Relaxed structures: TeO2

In TeO2, one Te atom in 8 was replaced by V, Fe or Bi. All runs used one cell of 24 atoms, in which the atoms and the lattice relaxed.

TeO2 (C2/c), relaxed in r2SCAN+rVV10:
{"group": "C2/c", "cell": {"a": 7.238, "b": 4.927, "c": 5.255, "beta": 101.0}, "sites": [["O", "8f", 0.1558, 0.0791, 0.6156], ["Te", "4e", 0, 0.1784, 0.25]]}

V substituting for Te in TeO2 (C2/c), 1 in 8, spin-polarized, relaxed in r2SCAN+rVV10:
24
Lattice="1.0381 4.9786 -5.1481 -0.8212 5.2051 5.413 5.7886 0.2523 5.323" pbc="T T T"
O 2.434 4.725 -1.395
Te 0.733 5.572 -1.292
O 2.361 7.565 -0.35
O 4.131 3.194 0.594
O 1.107 5.606 0.736
Te 3.144 7.013 1.509
Te 3.229 1.794 1.626
O 1.862 3.129 2.212
O 5.728 4.838 2.339
O 1.754 8.001 2.324
O 0.602 5.121 3.314
O 3.892 2.435 3.395
O 3.914 7.527 3.413
Te 2.639 3.768 4.021
V 2.564 8.371 4.179
Te -0.384 6.301 4.416
O 5.26 4.593 4.784
O 4.906 10.169 4.817
O 1.456 7.179 4.963
O 3.318 3.384 5.993
O 0.159 5.278 5.972
Te 5.578 9.084 6.286
Te 5.53 4.718 6.837
O 4.438 6.237 7.108

V substituting for Te in TeO2 (C2/c), 1 in 8, spin-polarized, relaxed in rVV10:
24
Lattice="1.0705 5.0595 -5.2737 -0.8436 5.3179 5.573 5.7478 0.2788 5.4299" pbc="T T T"
O 2.521 4.866 -1.472
Te 0.768 5.695 -1.279
O 2.33 7.691 -0.318
O 4.097 3.288 0.602
O 1.148 5.691 0.783
Te 3.159 1.817 1.624
Te 3.153 7.147 1.609
O 1.757 3.149 2.29
O 5.649 5.099 2.338
O 1.758 8.202 2.419
O 3.864 2.452 3.439
O 0.625 5.208 3.411
O 3.933 7.675 3.558
Te 2.602 3.809 4.13
V 2.576 8.575 4.322
Te -0.438 6.41 4.488
O 5.296 4.615 4.868
O 4.847 10.339 4.919
O 1.413 7.398 5.079
O 0.146 5.44 6.119
O 3.338 3.424 6.151
Te 5.52 9.331 6.502
Te 5.494 4.79 6.986
O 4.387 6.36 7.248

Fe substituting for Te in TeO2 (C2/c), 1 in 8, spin-polarized, relaxed in r2SCAN+rVV10:
24
Lattice="1.081 4.9728 -5.0512 -0.8137 5.2532 5.3855 5.7734 0.3016 5.2359" pbc="T T T"
O 2.424 4.745 -1.338
Te 0.754 5.602 -1.182
Te 0.447 1.158 -0.875
O 2.458 7.578 -0.242
O 4.088 3.273 0.539
O 1.077 5.714 0.825
Te 3.174 1.857 1.576
Te 3.272 6.933 1.586
O 1.877 3.261 2.238
O 5.512 5.091 2.269
O 1.962 8.118 2.384
O 3.952 2.528 3.301
O 0.609 5.293 3.344
O 3.965 7.421 3.504
Te 2.7 3.783 4.049
Fe 2.611 8.439 4.072
O 4.906 10.211 4.742
O 5.375 4.557 4.772
O 1.395 7.265 5.007
O 3.482 3.204 5.954
O 0.058 5.332 6.037
Te 5.401 9.244 6.304
Te 5.525 4.82 6.84
O 4.328 6.278 6.871

Fe substituting for Te in TeO2 (C2/c), 1 in 8, spin-polarized, relaxed in rVV10:
24
Lattice="1.1165 5.0113 -5.15 -0.8564 5.3598 5.5524 5.7528 0.3344 5.3233" pbc="T T T"
O 2.532 4.878 -1.35
Te 0.816 5.715 -1.105
Te 0.441 1.152 -0.966
O 2.439 7.661 -0.207
O 4.067 3.33 0.553
O 0.823 0.189 0.695
O 1.066 5.814 0.921
Te 6.153 4.121 1.002
Te 3.125 1.838 1.555
Te 3.325 7.052 1.718
O 1.775 3.26 2.278
O 5.376 5.305 2.287
O 2.023 8.353 2.489
O 3.923 2.528 3.332
O 0.594 5.295 3.477
O 4.01 7.556 3.664
Te 2.647 3.814 4.099
Fe 2.643 8.63 4.204
O 5.46 4.561 4.856
O 4.847 10.34 4.872
O 1.377 7.401 5.097
O 3.516 3.255 6.088
Te 5.474 4.847 6.975
O 4.237 6.332 6.979

Bi substituting for Te in TeO2 (C2/c), 1 in 8, relaxed in r2SCAN+rVV10:
24
Lattice="1.0855 4.9388 -5.2117 -1.0855 4.9388 5.2117 6.0428 0 5.1483" pbc="T T T"
Te 0.814 3.995 -3.909
O 1.477 4.486 -1.986
O 2.576 6.94 -0.685
O 0.992 0.368 0.644
O 0.969 5.355 0.581
O 4.601 2.899 0.68
Te 3.306 1.624 1.2
Te -0.271 4.091 1.303
Te 3.279 6.563 1.343
O 5.594 5.307 1.898
O 1.985 7.838 1.862
O 2.043 2.872 1.963
O 4.043 6.99 3.118
O 4.01 2.001 3.227
O 0.493 4.548 3.214
Te 6.248 5.809 3.796
Te 2.75 3.278 3.877
Bi 2.75 8.567 3.877
Te -0.748 5.809 3.959
O 5.007 4.548 4.54
O 5.109 9.425 4.528
O 1.457 6.99 4.636
O 3.457 2.872 5.791
O 4.531 5.355 7.173

Bi substituting for Te in TeO2 (C2/c), 1 in 8, relaxed in rVV10:
24
Lattice="1.1353 5.0724 -5.3771 -1.1353 5.0724 5.3771 5.9751 0 5.2398" pbc="T T T"
Te 0.851 4.114 -4.033
O 1.494 4.583 -2.041
O 2.557 7.101 -0.756
O 0.977 5.526 0.608
O 1.001 0.4 0.677
O 4.591 2.993 0.669
Te 3.282 1.676 1.201
Te -0.284 4.228 1.344
Te 3.261 6.748 1.351
O 5.542 5.472 1.875
O 1.951 8.066 1.882
O 2.001 2.963 1.98
O 4.024 7.159 3.182
O 3.985 2.028 3.308
O 0.486 4.667 3.323
Te 6.183 5.96 3.837
Te 2.704 3.342 3.964
Bi 2.704 8.784 3.964
Te -0.776 5.96 4.091
O 4.921 4.667 4.606
O 5.048 9.655 4.593
O 1.383 7.159 4.746
O 3.406 2.963 5.948
O 4.431 5.526 7.321
